Relaxed structures: NbWMo

In NbWMo, every W atom was replaced by Al, Cr or Ru. Each began in the structure of NbWMo, and the atoms and the lattice relaxed within its symmetry.

NbWMo (P3m1), relaxed in PBEsol (VASP):
{"group": "P3m1", "cell": {"a": 4.491, "c": 2.761}, "sites": [["Mo", "1b", "1/3", "2/3", 0.0012], ["Nb", "1a", 0, 0, 0.6723], ["W", "1c", "2/3", "1/3", 0.3266]]}

NbWMo (P3m1), relaxed in revPBE (our DFT code):
{"group": "P3m1", "cell": {"a": 4.552, "c": 2.796}, "sites": [["Mo", "1b", "1/3", "2/3", 0.002], ["Nb", "1a", 0, 0, 0.6726], ["W", "1c", "2/3", "1/3", 0.3254]]}

NbAlMo (P3m1), relaxed in revPBE (our DFT code):
{"group": "P3m1", "cell": {"a": 4.56, "c": 2.783}, "sites": [["Al", "1c", "2/3", "1/3", 0.3145], ["Mo", "1b", "1/3", "2/3", 0.975], ["Nb", "1a", 0, 0, 0.7105]]}

NbAlMo (P3m1), relaxed in r2SCAN (our DFT code):
{"group": "P3m1", "cell": {"a": 4.529, "c": 2.766}, "sites": [["Al", "1c", "2/3", "1/3", 0.3155], ["Mo", "1b", "1/3", "2/3", 0.9739], ["Nb", "1a", 0, 0, 0.7106]]}

NbCrMo (P3m1), relaxed in revPBE (our DFT code):
{"group": "P3m1", "cell": {"a": 4.399, "c": 2.752}, "sites": [["Cr", "1c", "2/3", "1/3", 0.3269], ["Mo", "1b", "1/3", "2/3", 0.0072], ["Nb", "1a", 0, 0, 0.6658]]}

NbCrMo (P3m1), relaxed in r2SCAN (our DFT code):
{"group": "P3m1", "cell": {"a": 4.361, "c": 2.734}, "sites": [["Cr", "1c", "2/3", "1/3", 0.3269], ["Mo", "1b", "1/3", "2/3", 0.0078], ["Nb", "1a", 0, 0, 0.6653]]}

NbRuMo (P3m1), relaxed in revPBE (our DFT code):
{"group": "P3m1", "cell": {"a": 4.452, "c": 2.807}, "sites": [["Mo", "1b", "1/3", "2/3", 0.9907], ["Nb", "1a", 0, 0, 0.6733], ["Ru", "1c", "2/3", "1/3", 0.336]]}

NbCrMo (P3m1), held on the lattice of NbWMo, relaxed in PBEsol (VASP):
{"group": "P3m1", "cell": {"a": 4.491, "c": 2.761}, "sites": [["Cr", "1c", "2/3", "1/3", 0.3254], ["Mo", "1b", "1/3", "2/3", 0.0082], ["Nb", "1a", 0, 0, 0.6664]]}

NbCrMo (P3m1), held on the lattice of NbWMo, relaxed in revPBE (our DFT code):
{"group": "P3m1", "cell": {"a": 4.552, "c": 2.796}, "sites": [["Cr", "1c", "2/3", "1/3", 0.3245], ["Mo", "1b", "1/3", "2/3", 0.009], ["Nb", "1a", 0, 0, 0.6665]]}

NbCrMo (P3m1), held on the lattice of NbWMo, relaxed in r2SCAN (our DFT code):
{"group": "P3m1", "cell": {"a": 4.522, "c": 2.776}, "sites": [["Cr", "1c", "2/3", "1/3", 0.3241], ["Mo", "1b", "1/3", "2/3", 0.0103], ["Nb", "1a", 0, 0, 0.6656]]}
